Relaxed structures: BaSr3S4

One point defect at a time was put into BaSr3S4: S vacancy (next to 2 Ba and 4 Sr); Ba-on-Sr antisite (site 2 of 2). The perfect cell has 48 atoms. Its lattice was held, and the atoms relaxed.

BaSr3S4 (Cmmm), relaxed in r2SCAN:
{"group": "Cmmm", "cell": {"a": 8.694, "b": 12.287, "c": 4.341}, "sites": [["Ba", "2a", 0, 0, 0], ["S", "4h", 0.2403, 0.5, 0.5], ["S", "4i", 0, 0.2546, 0], ["Sr", "2b", 0, 0.5, 0], ["Sr", "4f", 0.25, 0.25, 0.5]]}

BaSr3S4 (Cmmm), relaxed in PBEsol:
{"group": "Cmmm", "cell": {"a": 8.583, "b": 12.13, "c": 4.286}, "sites": [["Ba", "2a", 0, 0, 0], ["S", "4h", 0.2406, 0.5, 0.5], ["S", "4i", 0, 0.2545, 0], ["Sr", "2b", 0, 0.5, 0], ["Sr", "4f", 0.25, 0.25, 0.5]]}

BaSr3S4 (Cmmm), relaxed in r2SCAN+D3(BJ)-ATM:
{"group": "Cmmm", "cell": {"a": 8.656, "b": 12.232, "c": 4.322}, "sites": [["Ba", "2a", 0, 0, 0], ["S", "4h", 0.2402, 0.5, 0.5], ["S", "4i", 0, 0.2547, 0], ["Sr", "2b", 0, 0.5, 0], ["Sr", "4f", 0.25, 0.25, 0.5]]}

A neutral S vacancy (next to 2 Ba and 4 Sr) in BaSr3S4 (Cmmm), 48-atom cell, spin-polarized, relaxed in r2SCAN (doubtful: the run may have ended in a false, metastable or unconverged electronic or spin state):
47
Lattice="4.3471 -6.1436 8.6828 4.3471 6.1436 8.6828 -8.6942 0 8.6828" pbc="T T T"
Ba -0.022 0 4.356
Sr 2.169 -3.071 6.514
S -6.433 0 6.538
S -2.243 0 6.496
S 2.256 0 6.49
Sr 2.169 3.071 6.514
Sr -4.292 0 8.623
S -0.003 -3.129 8.681
Ba 0.007 0 8.692
Sr 4.334 0 8.677
S -0.003 3.129 8.681
Sr -2.175 -3.072 10.853
Sr 2.167 -3.07 10.854
S -2.298 0 10.851
S 2.265 0 10.854
Sr -2.175 3.072 10.853
Sr 2.167 3.07 10.854
S -0.003 -3.131 13.028
S -4.369 -3 13.01
S 4.359 -3.023 13.012
Ba 0.002 0 13.017
Sr 4.339 0 13.036
S -4.369 3 13.01
S 4.359 3.023 13.012
S -0.003 3.131 13.028
Sr -4.298 0 13.08
Sr -2.171 -3.074 15.196
Sr 2.176 -3.062 15.192
S -2.258 0 15.202
S 2.261 0 15.192
S 6.449 0 15.205
Sr -2.171 3.074 15.196
Sr 2.176 3.062 15.192
Ba 8.667 0 17.349
S -0.02 -3.146 17.38
S -4.336 -3.022 17.376
Ba 0.018 0 17.355
Sr 4.346 0 17.37
S -4.336 3.022 17.376
S -0.02 3.146 17.38
Sr -2.183 -2.957 19.536
S -2.258 0 19.538
S 2.256 0 19.538
S 6.452 0 19.538
Sr -2.183 2.957 19.536
Ba 0.018 0 21.718
Sr 4.344 0 21.697

A neutral S vacancy (next to 2 Ba and 4 Sr) in BaSr3S4 (Cmmm), 48-atom cell, spin-polarized, relaxed in PBEsol (doubtful: the run may have ended in a false, metastable or unconverged electronic or spin state):
47
Lattice="4.2914 -6.0652 8.573 4.2914 6.0652 8.573 -8.5828 0 8.573" pbc="T T T"
Ba -0.027 0 4.304
Sr 2.14 -3.031 6.431
S -2.21 0 6.413
S 2.224 0 6.407
Sr 2.14 3.031 6.431
S -6.353 0 6.456
Sr -4.237 0 8.513
S -0.003 -3.087 8.571
Ba 0.008 0 8.584
Sr 4.278 0 8.568
S -0.003 3.087 8.571
Sr -2.146 -3.033 10.716
Sr 2.138 -3.031 10.717
S -2.266 0 10.713
S 2.235 0 10.718
Sr -2.146 3.033 10.716
Sr 2.138 3.031 10.717
S -4.314 -2.963 12.844
S 4.305 -2.987 12.847
S -4.314 2.963 12.844
S 4.305 2.987 12.847
S -0.003 -3.089 12.863
Sr -4.243 0 12.915
Ba 0.003 0 12.852
Sr 4.284 0 12.871
S -0.003 3.089 12.863
Sr -2.143 -3.035 15.004
Sr 2.149 -3.023 15
S -2.227 0 15.009
S 2.23 0 14.999
S 6.371 0 15.014
Sr -2.143 3.035 15.004
Sr 2.149 3.023 15
Ba 0.019 0 17.135
Ba 8.551 0 17.127
S -0.02 -3.104 17.16
S -4.28 -2.986 17.157
Sr 4.29 0 17.151
S -4.28 2.986 17.157
S -0.02 3.104 17.16
Sr -2.156 -2.92 19.288
S -2.225 0 19.29
S 2.224 0 19.29
S 6.373 0 19.291
Sr -2.156 2.92 19.288
Ba 0.018 0 21.442
Sr 4.287 0 21.422

A neutral S vacancy (next to 2 Ba and 4 Sr) in BaSr3S4 (Cmmm), 48-atom cell, spin-polarized, relaxed in r2SCAN+D3(BJ)-ATM (doubtful: the run may have ended in a false, metastable or unconverged electronic or spin state):
47
Lattice="4.328 -6.1162 8.6435 4.328 6.1162 8.6435 -8.656 0 8.6435" pbc="T T T"
Ba -0.017 0 4.332
Sr 2.159 -3.058 6.486
S -6.404 0 6.508
S -2.233 0 6.466
S 2.247 0 6.461
Sr 2.159 3.058 6.486
S -0.004 -3.116 8.642
Sr -4.278 0 8.588
Sr 4.315 0 8.638
S -0.004 3.116 8.642
Ba 0.006 0 8.653
Sr -2.165 -3.06 10.804
Sr 2.157 -3.056 10.805
S -2.288 0 10.801
S 2.257 0 10.806
Sr -2.165 3.06 10.804
Sr 2.157 3.056 10.805
S -0.003 -3.117 12.969
S -4.35 -2.986 12.95
S 4.34 -3.009 12.954
Sr -4.285 0 13.015
Ba 0.001 0 12.958
Sr 4.322 0 12.978
S -4.35 2.986 12.95
S 4.34 3.009 12.954
S -0.003 3.117 12.969
Sr -2.163 -3.059 15.126
Sr 2.166 -3.05 15.123
S -2.251 0 15.131
S 2.252 0 15.123
S 6.422 0 15.139
Sr 2.166 3.05 15.123
Sr -2.163 3.059 15.126
S -0.02 -3.132 17.301
S -4.318 -3.008 17.298
Ba 0.016 0 17.276
Sr 4.327 0 17.292
Ba 8.635 0 17.277
S -4.318 3.008 17.298
S -0.02 3.132 17.301
Sr -2.173 -2.95 19.447
S -2.249 0 19.449
S 2.247 0 19.449
S 6.423 0 19.45
Sr -2.173 2.95 19.447
Ba 0.017 0 21.619
Sr 4.325 0 21.599

A neutral Ba-on-Sr antisite (site 2 of 2) in BaSr3S4 (Cmmm), 48-atom cell, relaxed in r2SCAN:
{"group": "P-1", "cell": {"a": 11.491, "b": 11.491, "c": 12.287, "alpha": 74.56, "beta": 74.56, "gamma": 64.64}, "sites": [["Ba", "1d", 0.5, 0, 0], ["Ba", "2i", 0.082, 0.0832, 0.0837], ["Ba", "2i", 0.2491, 0.2502, 0.2509], ["Ba", "2i", 0.4166, 0.4165, 0.4167], ["S", "2i", 0.005, 0.496, 0.749], ["S", "2i", 0.0803, 0.0796, 0.3397], ["S", "2i", 0.0875, 0.0866, 0.8267], ["S", "2i", 0.1616, 0.6709, 0.4172], ["S", "2i", 0.1714, 0.6625, 0.9162], ["S", "2i", 0.246, 0.2475, 0.5062], ["S", "2i", 0.2473, 0.2594, 0.9931], ["S", "2i", 0.328, 0.8374, 0.5836], ["S", "2i", 0.3336, 0.8238, 0.0858], ["S", "2i", 0.4138, 0.4134, 0.6731], ["S", "2i", 0.42, 0.4185, 0.1603], ["S", "2i", 0.4953, 0.0053, 0.7439], ["Sr", "1c", 0, 0.5, 0], ["Sr", "1f", 0.5, 0, 0.5], ["Sr", "1g", 0, 0.5, 0.5], ["Sr", "2i", 0.0834, 0.0835, 0.5833], ["Sr", "2i", 0.1653, 0.6652, 0.1673], ["Sr", "2i", 0.1665, 0.6666, 0.6667], ["Sr", "2i", 0.2493, 0.2512, 0.7488], ["Sr", "2i", 0.3322, 0.8321, 0.335], ["Sr", "2i", 0.3327, 0.8328, 0.8326], ["Sr", "2i", 0.4166, 0.4184, 0.9162]]}

A neutral Ba-on-Sr antisite (site 2 of 2) in BaSr3S4 (Cmmm), 48-atom cell, relaxed in PBEsol:
{"group": "P-1", "cell": {"a": 11.345, "b": 11.345, "c": 12.131, "alpha": 74.55, "beta": 74.55, "gamma": 64.64}, "sites": [["Ba", "1d", 0.5, 0, 0], ["Ba", "2i", 0.082, 0.0832, 0.0836], ["Ba", "2i", 0.2491, 0.2502, 0.2509], ["Ba", "2i", 0.4166, 0.4165, 0.4167], ["S", "2i", 0.0049, 0.4962, 0.749], ["S", "2i", 0.0804, 0.0797, 0.3395], ["S", "2i", 0.0874, 0.0866, 0.8269], ["S", "2i", 0.1617, 0.6708, 0.4172], ["S", "2i", 0.1712, 0.6626, 0.9162], ["S", "2i", 0.2462, 0.2475, 0.5061], ["S", "2i", 0.2474, 0.2591, 0.9934], ["S", "2i", 0.3282, 0.8373, 0.5836], ["S", "2i", 0.3336, 0.8241, 0.0857], ["S", "2i", 0.4139, 0.4135, 0.6729], ["S", "2i", 0.4199, 0.4185, 0.1605], ["S", "2i", 0.4955, 0.0051, 0.7442], ["Sr", "1c", 0, 0.5, 0], ["Sr", "1f", 0.5, 0, 0.5], ["Sr", "1g", 0, 0.5, 0.5], ["Sr", "2i", 0.0834, 0.0835, 0.5833], ["Sr", "2i", 0.1653, 0.6652, 0.1674], ["Sr", "2i", 0.1666, 0.6666, 0.6667], ["Sr", "2i", 0.2494, 0.2512, 0.7488], ["Sr", "2i", 0.3322, 0.8322, 0.3349], ["Sr", "2i", 0.3327, 0.8328, 0.8326], ["Sr", "2i", 0.4166, 0.4184, 0.9162]]}

A neutral Ba-on-Sr antisite (site 2 of 2) in BaSr3S4 (Cmmm), 48-atom cell, relaxed in r2SCAN+D3(BJ)-ATM:
{"group": "P-1", "cell": {"a": 11.439, "b": 11.439, "c": 12.233, "alpha": 74.56, "beta": 74.56, "gamma": 64.64}, "sites": [["Ba", "1d", 0.5, 0, 0], ["Ba", "2i", 0.0821, 0.0832, 0.0836], ["Ba", "2i", 0.2491, 0.2502, 0.2508], ["Ba", "2i", 0.4165, 0.4165, 0.4167], ["S", "2i", 0.005, 0.4961, 0.749], ["S", "2i", 0.0803, 0.0795, 0.3398], ["S", "2i", 0.0876, 0.0867, 0.8266], ["S", "2i", 0.1615, 0.671, 0.4172], ["S", "2i", 0.1714, 0.6624, 0.9162], ["S", "2i", 0.246, 0.2474, 0.5063], ["S", "2i", 0.2473, 0.2595, 0.993], ["S", "2i", 0.3279, 0.8375, 0.5836], ["S", "2i", 0.3336, 0.8237, 0.0858], ["S", "2i", 0.4138, 0.4134, 0.6731], ["S", "2i", 0.42, 0.4185, 0.1603], ["S", "2i", 0.4952, 0.0053, 0.7439], ["Sr", "1c", 0, 0.5, 0], ["Sr", "1f", 0.5, 0, 0.5], ["Sr", "1g", 0, 0.5, 0.5], ["Sr", "2i", 0.0834, 0.0835, 0.5833], ["Sr", "2i", 0.1653, 0.6651, 0.1674], ["Sr", "2i", 0.1665, 0.6666, 0.6667], ["Sr", "2i", 0.2494, 0.2513, 0.7488], ["Sr", "2i", 0.3322, 0.8321, 0.335], ["Sr", "2i", 0.3327, 0.8328, 0.8326], ["Sr", "2i", 0.4166, 0.4184, 0.9162]]}
